Relaxed structures: Pb4SnS2Se3

Films of Pb4SnS2Se3 with (11-20) faces were cut to different thicknesses. Each has the bulk's composition, and bare surfaces. Indices refer to the conventional cell of the ordered crystal (R-3m). The in-plane lattice was held at the bulk's, and all atoms relaxed.

Pb4SnS2Se3 (R-3m), relaxed in r2SCAN (VASP):
{"group": "R-3m", "cell": {"a": 4.289, "c": 52.533}, "sites": [["Pb", "6c", 0, 0, 0.099], ["Pb", "6c", 0, 0, 0.2987], ["S", "6c", 0, 0, 0.4002], ["Se", "3a", 0, 0, 0], ["Se", "6c", 0, 0, 0.1994], ["Sn", "3b", 0, 0, 0.5]]}

The (11-20) surface of Pb4SnS2Se3 (R-3m), 4.2 Å film, relaxed in r2SCAN (VASP):
20
Lattice="17.685 -0.0007 0 -1.0401 7.3563 0 0 0 15.1183" pbc="T T F"
Pb 6.817 2.17 6.523
Pb -0.495 3.532 6.501
Pb 9.858 5.295 6.501
Pb 2.546 6.657 6.523
Sn 14.044 0.735 6.557
Se 4.681 4.414 6.747
Se 12.011 3.025 6.768
Se 15.036 5.802 6.768
S 8.869 0.048 6.982
S 1.534 1.423 6.982
S 8.349 3.726 8.136
S 1.014 5.101 8.136
Se 5.201 0.735 8.371
Se 15.556 2.124 8.35
Se 11.491 6.703 8.35
Pb 10.378 1.617 8.617
Pb 3.066 2.979 8.596
Sn 13.524 4.413 8.561
Pb 6.297 5.848 8.596
Pb -1.015 7.21 8.617

The (11-20) surface of Pb4SnS2Se3 (R-3m), 4.2 Å film, relaxed in PBEsol (VASP):
20
Lattice="17.4716 0.0001 0 -1.0272 7.2653 0 0 0 15.1183" pbc="T T F"
Pb 6.733 2.142 6.538
Pb 16.971 3.49 6.529
Pb 9.751 5.229 6.529
Pb 2.517 6.576 6.538
Sn 13.875 0.727 6.593
Se 11.865 2.984 6.718
Se 4.625 4.359 6.725
Se 14.856 5.735 6.718
S 8.762 0.049 6.961
S 1.515 1.404 6.961
S 8.248 3.682 8.158
S 1.002 5.036 8.158
Se 5.139 0.727 8.393
Se 15.37 2.102 8.401
Se 11.352 6.617 8.401
Sn 13.361 4.359 8.526
Pb 10.264 1.596 8.59
Pb 3.03 2.944 8.58
Pb 6.22 5.775 8.58
Pb 16.457 7.123 8.59

The (11-20) surface of Pb4SnS2Se3 (R-3m), 6.4 Å film, relaxed in r2SCAN (VASP):
30
Lattice="17.685 -0.0007 0 -1.0401 7.3563 0 0 0 17.2367" pbc="T T F"
Pb -0.278 3.264 6.457
Se 4.681 4.414 6.537
Pb 9.641 5.563 6.457
S 8.989 0.108 6.621
Sn 14.044 0.735 6.614
S 1.414 1.363 6.621
Se 12.295 3.056 6.698
Se 14.752 5.77 6.698
Pb 6.815 2.614 6.867
Pb 2.548 6.214 6.867
Se 5.201 0.735 8.618
Pb 10.49 1.723 8.618
Se 15.52 2.146 8.618
Pb 3.001 2.698 8.618
S 8.59 4.071 8.618
Sn 13.524 4.413 8.618
S 0.773 4.756 8.618
Pb 6.361 6.129 8.618
Se 11.528 6.681 8.618
Pb 16.558 7.103 8.618
Pb 6.815 2.614 10.37
Pb 2.548 6.214 10.37
Se 12.295 3.056 10.538
Se 14.752 5.77 10.538
S 8.989 0.108 10.615
Sn 14.044 0.735 10.622
S 1.414 1.363 10.615
Se 4.681 4.414 10.699
Pb -0.278 3.264 10.78
Pb 9.641 5.563 10.78

The (11-20) surface of Pb4SnS2Se3 (R-3m), 6.4 Å film, relaxed in PBEsol (VASP):
30
Lattice="17.4716 0.0001 0 -1.0272 7.2653 0 0 0 17.2367" pbc="T T F"
Pb -0.302 3.261 6.496
Pb 9.552 5.458 6.496
Sn 13.875 0.727 6.617
Se 4.625 4.359 6.565
S 8.877 0.118 6.651
S 1.4 1.335 6.651
Se 12.13 3.019 6.687
Se 14.591 5.7 6.687
Pb 6.766 2.524 6.85
Pb 2.485 6.195 6.85
Se 5.139 0.727 8.618
Pb 10.352 1.664 8.618
Se 15.349 2.14 8.618
Pb 2.992 2.716 8.618
S 8.465 3.966 8.618
Sn 13.361 4.359 8.618
S 0.785 4.752 8.618
Pb 6.258 6.003 8.618
Se 11.373 6.579 8.618
Pb 16.37 7.055 8.618
Pb 6.766 2.524 10.387
Pb 2.485 6.195 10.387
Se 12.13 3.019 10.55
Se 14.591 5.7 10.55
S 8.877 0.118 10.586
Sn 13.875 0.727 10.62
S 1.4 1.335 10.586
Pb -0.302 3.261 10.74
Se 4.625 4.359 10.671
Pb 9.552 5.458 10.74

The (11-20) surface of Pb4SnS2Se3 (R-3m), 8.5 Å film, relaxed in r2SCAN (VASP):
40
Lattice="17.685 -0.0007 0 -1.0401 7.3563 0 0 0 19.355" pbc="T T F"
Sn 14.044 0.735 6.394
Pb 6.848 2.195 6.423
Pb -0.42 3.586 6.369
Pb 9.782 5.242 6.369
Pb 2.515 6.633 6.423
Se 12 2.984 6.533
Se 15.048 5.842 6.533
Se 4.681 4.414 6.551
S 8.865 0.032 6.739
S 1.538 1.439 6.739
S 8.344 3.703 8.137
S 1.018 5.124 8.137
Se 15.579 2.172 8.178
Se 11.469 6.655 8.178
Se 5.201 0.735 8.253
Sn 13.524 4.413 8.305
Pb 10.41 1.548 8.438
Pb 3.073 2.975 8.436
Pb 6.29 5.853 8.436
Pb 16.638 7.279 8.438
Pb 6.81 2.174 10.919
Pb 17.158 3.601 10.917
Pb 9.89 5.226 10.917
Pb 2.553 6.653 10.919
Sn 14.044 0.735 11.05
Se 4.681 4.414 11.102
S 8.864 0.025 11.218
S 1.538 1.446 11.218
Se 11.989 2.977 11.177
Se 15.059 5.85 11.177
S 8.345 3.71 12.616
S 1.018 5.117 12.616
Se 5.201 0.735 12.804
Se 15.568 2.164 12.822
Se 11.48 6.662 12.822
Pb 3.035 2.954 12.932
Pb 6.328 5.873 12.932
Pb 10.302 1.563 12.986
Sn 13.524 4.413 12.961
Pb -0.94 7.264 12.986

The (11-20) surface of Pb4SnS2Se3 (R-3m), 8.5 Å film, relaxed in PBEsol (VASP):
40
Lattice="17.4716 0.0001 0 -1.0272 7.2653 0 0 0 19.355" pbc="T T F"
Sn 13.875 0.727 6.548
Pb 6.771 2.179 6.532
Pb -0.442 3.571 6.519
Pb 9.692 5.148 6.519
Pb 2.479 6.539 6.532
Se 11.852 2.937 6.575
Se 4.625 4.359 6.564
Se 14.869 5.781 6.575
S 8.75 0.02 6.733
S 1.528 1.433 6.733
S 8.242 3.655 8.295
S 1.008 5.064 8.295
Se 5.139 0.727 8.359
Se 15.382 2.15 8.364
Sn 13.361 4.359 8.381
Se 11.339 6.569 8.364
Pb 10.259 1.502 8.474
Pb 3.038 2.93 8.464
Pb 6.212 5.788 8.464
Pb -1.009 7.216 8.474
Pb 6.725 2.156 10.891
Pb -0.495 3.583 10.881
Pb 9.745 5.135 10.881
Pb 2.525 6.563 10.891
Sn 13.875 0.727 10.974
Se 11.853 2.936 10.991
Se 4.625 4.359 10.996
Se 14.869 5.783 10.991
S 8.756 0.022 11.06
S 1.522 1.431 11.06
S 8.236 3.652 12.622
S 1.014 5.066 12.622
Se 5.139 0.727 12.791
Pb 10.206 1.515 12.836
Se 15.383 2.149 12.78
Pb 2.993 2.907 12.823
Sn 13.361 4.359 12.807
Pb 6.258 5.812 12.823
Se 11.339 6.57 12.78
Pb -0.956 7.203 12.836
